Relaxed structures: SrCo2N2

Films of SrCo2N2 with (100) faces were cut to different thicknesses. Each has the bulk's composition, and bare surfaces. Indices refer to the conventional cell of the ordered crystal (I4/mcm). The in-plane lattice was held at the bulk's, and all atoms relaxed.

The (100) surface of SrCo2N2 (I4/mcm), 6.0 Å film, relaxed in r2SCAN:
20
Lattice="6.0002 0 0 0 8.3107 0 0 0 17.9448" pbc="T T F"
Co 0.277 0 6.597
Co 5.723 4.155 6.597
N 4.583 0 6.853
N 1.417 4.155 6.853
Sr 3 2.078 7.311
Sr 3 6.233 7.311
N 1.111 0 8.084
N 4.889 4.155 8.084
Co 5.201 0 8.474
Co 0.799 4.155 8.474
Co 2.201 0 9.471
Co 3.799 4.155 9.471
N 4.111 0 9.861
N 1.889 4.155 9.861
Sr 0 2.078 10.634
Sr 0 6.233 10.634
N 1.583 0 11.091
N 4.418 4.155 11.091
Co 3.277 0 11.347
Co 2.723 4.155 11.347

The (100) surface of SrCo2N2 (I4/mcm), 6.0 Å film, relaxed in PBEsol:
20
Lattice="5.9833 0 0 0 8.2242 0 0 0 17.9448" pbc="T T F"
Co 0.263 0 6.595
Co 5.72 4.112 6.595
N 4.556 0 6.851
N 1.428 4.112 6.851
Sr 2.992 2.056 7.325
Sr 2.992 6.168 7.325
N 1.068 0 8.107
N 4.915 4.112 8.107
Co 5.173 0 8.474
Co 0.81 4.112 8.474
Co 2.181 0 9.471
Co 3.802 4.112 9.471
N 4.06 0 9.837
N 1.923 4.112 9.837
Sr 0 2.056 10.62
Sr 0 6.168 10.62
N 1.564 0 11.094
N 4.419 4.112 11.094
Co 3.255 0 11.35
Co 2.728 4.112 11.35

The (100) surface of SrCo2N2 (I4/mcm), 6.0 Å film, relaxed in r2SCAN+rVV10:
20
Lattice="5.992 0 0 0 8.2093 0 0 0 17.9448" pbc="T T F"
Co 0.287 0 6.596
Co 5.705 4.105 6.596
N 4.588 0 6.857
N 1.404 4.105 6.857
Sr 2.996 2.052 7.304
Sr 2.996 6.157 7.304
N 1.12 0 8.085
N 4.872 4.105 8.085
Co 5.208 0 8.475
Co 0.784 4.105 8.475
Co 2.212 0 9.469
Co 3.78 4.105 9.469
N 4.116 0 9.86
N 1.876 4.105 9.86
Sr 0 2.052 10.641
Sr 0 6.157 10.641
N 1.592 0 11.088
N 4.4 4.105 11.088
Co 3.283 0 11.349
Co 2.709 4.105 11.349

The (100) surface of SrCo2N2 (I4/mcm), 9.0 Å film, relaxed in r2SCAN:
30
Lattice="6.0002 0 0 0 8.3107 0 0 0 20.9365" pbc="T T F"
Co 0.47 0 6.613
Co 5.531 4.155 6.613
N 4.747 0 6.7
N 1.253 4.155 6.7
Sr 3 2.078 7.197
Sr 3 6.233 7.197
N 1.117 0 8.222
N 4.883 4.155 8.222
Co 5.207 0 8.361
Co 0.794 4.155 8.361
Co 2.337 0 9.535
Co 3.664 4.155 9.535
N 4.132 0 9.707
N 1.868 4.155 9.707
Sr 0 2.078 10.468
Sr 0 6.233 10.468
N 1.868 0 11.23
N 4.132 4.155 11.23
Co 3.664 0 11.402
Co 2.337 4.155 11.402
Co 0.794 0 12.576
Co 5.207 4.155 12.576
N 4.883 0 12.715
N 1.117 4.155 12.715
Sr 3 2.078 13.74
Sr 3 6.233 13.74
N 1.253 0 14.237
N 4.747 4.155 14.237
Co 5.531 0 14.323
Co 0.47 4.155 14.323

The (100) surface of SrCo2N2 (I4/mcm), 9.0 Å film, relaxed in PBEsol:
30
Lattice="5.9833 0 0 0 8.2242 0 0 0 20.9365" pbc="T T F"
Co 0.476 0 6.61
Co 5.507 4.112 6.61
N 4.74 0 6.706
N 1.243 4.112 6.706
Sr 2.992 2.056 7.278
Sr 2.992 6.168 7.278
N 1.115 0 8.229
N 4.868 4.112 8.229
Co 5.214 0 8.363
Co 0.77 4.112 8.363
Co 2.32 0 9.548
Co 3.663 4.112 9.548
N 4.111 0 9.688
N 1.872 4.112 9.688
Sr 0 2.056 10.468
Sr 0 6.168 10.468
N 1.872 0 11.248
N 4.111 4.112 11.248
Co 3.663 0 11.389
Co 2.32 4.112 11.389
Co 0.77 0 12.574
Co 5.214 4.112 12.574
N 4.868 0 12.707
N 1.115 4.112 12.707
Sr 2.992 2.056 13.658
Sr 2.992 6.168 13.658
N 1.243 0 14.23
N 4.74 4.112 14.23
Co 5.507 0 14.327
Co 0.476 4.112 14.327

The (100) surface of SrCo2N2 (I4/mcm), 9.0 Å film, relaxed in r2SCAN+rVV10:
30
Lattice="5.992 0 0 0 8.2093 0 0 0 20.9365" pbc="T T F"
Co 0.468 0 6.609
Co 5.524 4.105 6.609
N 4.74 0 6.704
N 1.252 4.105 6.704
Sr 2.996 2.052 7.229
Sr 2.996 6.157 7.229
N 1.121 0 8.219
N 4.871 4.105 8.219
Co 5.21 0 8.361
Co 0.782 4.105 8.361
Co 2.33 0 9.54
Co 3.662 4.105 9.54
N 4.125 0 9.7
N 1.867 4.105 9.7
Sr 0 2.052 10.468
Sr 0 6.157 10.468
N 1.867 0 11.237
N 4.125 4.105 11.237
Co 3.662 0 11.397
Co 2.33 4.105 11.397
Co 0.782 0 12.576
Co 5.21 4.105 12.576
N 4.871 0 12.717
N 1.121 4.105 12.717
Sr 2.996 2.052 13.707
Sr 2.996 6.157 13.707
N 1.252 0 14.233
N 4.74 4.105 14.233
Co 5.524 0 14.328
Co 0.468 4.105 14.328
